Crystal record: KRb3Pd6Te8 (C2)

KRb3Pd6Te8 was modelled from Rb2Pd3Se4 (Fddd) by replacing Se by Te, then replacing 25% of the Rb by K in an ordered pattern.

How was it computed?
We optimised the atoms and lattice with plane-wave PBE in VASP, keeping the symmetry. We then ran the hybrid HSE06@PBE (GPAW) on the result.

Computing times, on virtual CPUs of a shared server
Method | k-points | One run
PBE (VASP) | 4×4×4 | not given
HSE06@PBE (GPAW) | 2×2×2 | 5.7 min on 6 CPUs
One run is the wall time to compute the 18-atom cell from scratch, at fixed geometry with those k-points, plus any analysis of its bands, orbitals and charges, which differs between methods.

The HSE06@PBE k-mesh misses a band edge, which was reached by a step of 0.60 eV along the PBE bands. Spin-orbit coupling is left out of the properties listed below, though the crystal holds Te. In PBE, the conduction edge lies off the points of symmetry and was only roughly located, which at times puts the electron mass 10% or more off.

Where are the atoms?
The crystal is monoclinic (C2). Its primitive cell in extended XYZ format, in Å:
18
Lattice="6.8968 -0.0198 0 -3.4311 -5.961 0 -3.4484 0.0099 -14.3343" pbc="T T T"
Te -0.035 -3.98 -12.531
Te 1.673 -0.992 -8.968
Te 1.696 -4.978 -5.471
Te 1.769 -1.003 -5.471
Te -0.032 -1.991 -1.693
Te 3.498 -3.99 -1.693
Te -3.397 -1.981 -12.531
Te 1.793 -4.988 -8.968
K 0 0 -12.355
Rb -1.716 -2.98 -5.15
Rb -1.716 -2.98 -9.179
Rb 3.448 -0.01 -2.013
Pd 0 0 -7.178
Pd 1.733 -2.99 -14.242
Pd -1.716 -2.98 -14.311
Pd 3.448 -0.01 -14.276
Pd 1.733 -2.99 -7.224
Pd 3.448 -0.01 -7.256

What does the calculation predict?
Band gap (eV): PBE gives 0.47, HSE06@PBE gives 1.17
Formation energy (eV/atom): PBE gives −0.642
Volume per atom (Å³): PBE gives 32.79
Harmonic-mean electron mass (m_e): PBE gives 0.516

In PBE the gap is indirect; the valence edge is mainly Te p and Pd d; the conduction edge is mainly Pd d and Te p.

What is known of its stability?
At 0 K, the machine-learned potential MACE-MPA-0 finds a vibration that is very soft or unstable.